Relaxed structures: SrGe2

In SrGe2, one Ge atom in 16 (site 1 of 2) was replaced by As or Sn. All runs used one cell of 24 atoms, in which the atoms and the lattice relaxed.

As substituting for Ge (site 1 of 2) in SrGe2 (R-3m), 1 in 16, relaxed in r2SCAN (VASP):
{"group": "R3m", "cell": {"a": 8.249, "c": 31.827}, "sites": [["As", "3a", 0, 0, 0.1812], ["Ge", "3a", 0, 0, 0.3486], ["Ge", "3a", 0, 0, 0.6516], ["Ge", "3a", 0, 0, 0.8163], ["Ge", "9b", 0.167, 0.3341, 0.6815], ["Ge", "9b", 0.1673, 0.3346, 0.985], ["Ge", "9b", 0.1676, 0.3353, 0.5175], ["Ge", "9b", 0.1721, 0.3443, 0.1501], ["Sr", "3a", 0, 0, 0.0809], ["Sr", "3a", 0, 0, 0.9207], ["Sr", "9b", 0.1668, 0.3336, 0.2536], ["Sr", "9b", 0.1673, 0.3346, 0.4125]]}

As substituting for Ge (site 1 of 2) in SrGe2 (R-3m), 1 in 16, relaxed in PBEsol (GPAW):
{"group": "R3m", "cell": {"a": 8.211, "c": 31.478}, "sites": [["As", "3a", 0, 0, 0.1814], ["Ge", "3a", 0, 0, 0.3489], ["Ge", "3a", 0, 0, 0.6512], ["Ge", "3a", 0, 0, 0.816], ["Ge", "9b", 0.167, 0.334, 0.6816], ["Ge", "9b", 0.1674, 0.3348, 0.9848], ["Ge", "9b", 0.1679, 0.3357, 0.518], ["Ge", "9b", 0.1719, 0.3439, 0.1497], ["Sr", "3a", 0, 0, 0.0805], ["Sr", "3a", 0, 0, 0.9211], ["Sr", "9b", 0.0002, 0.5001, 0.9205], ["Sr", "9b", 0.1674, 0.3348, 0.4123]]}

Sn substituting for Ge (site 1 of 2) in SrGe2 (R-3m), 1 in 16, relaxed in r2SCAN (VASP):
{"group": "R3m", "cell": {"a": 8.291, "c": 31.987}, "sites": [["Ge", "3a", 0, 0, 0.1836], ["Ge", "3a", 0, 0, 0.347], ["Ge", "3a", 0, 0, 0.6519], ["Ge", "9b", 0.0013, 0.5007, 0.6514], ["Ge", "9b", 0.0121, 0.5061, 0.1845], ["Ge", "9b", 0.167, 0.334, 0.682], ["Ge", "9b", 0.1679, 0.3358, 0.15], ["Sn", "3a", 0, 0, 0.8158], ["Sr", "3a", 0, 0, 0.0803], ["Sr", "3a", 0, 0, 0.9208], ["Sr", "9b", 0.0061, 0.503, 0.0784], ["Sr", "9b", 0.1668, 0.3336, 0.254]]}

Sn substituting for Ge (site 1 of 2) in SrGe2 (R-3m), 1 in 16, relaxed in PBEsol (GPAW):
{"group": "R3m", "cell": {"a": 8.262, "c": 31.567}, "sites": [["Ge", "3a", 0, 0, 0.3479], ["Ge", "3a", 0, 0, 0.6534], ["Ge", "3a", 0, 0, 0.8162], ["Ge", "9b", 0.0011, 0.5005, 0.6511], ["Ge", "9b", 0.0023, 0.5011, 0.1837], ["Ge", "9b", 0.1678, 0.3355, 0.6821], ["Ge", "9b", 0.1729, 0.3457, 0.1485], ["Sn", "3a", 0, 0, 0.1845], ["Sr", "3a", 0, 0, 0.0791], ["Sr", "3a", 0, 0, 0.92], ["Sr", "9b", 0.0001, 0.5, 0.0789], ["Sr", "9b", 0.1699, 0.3397, 0.2553]]}
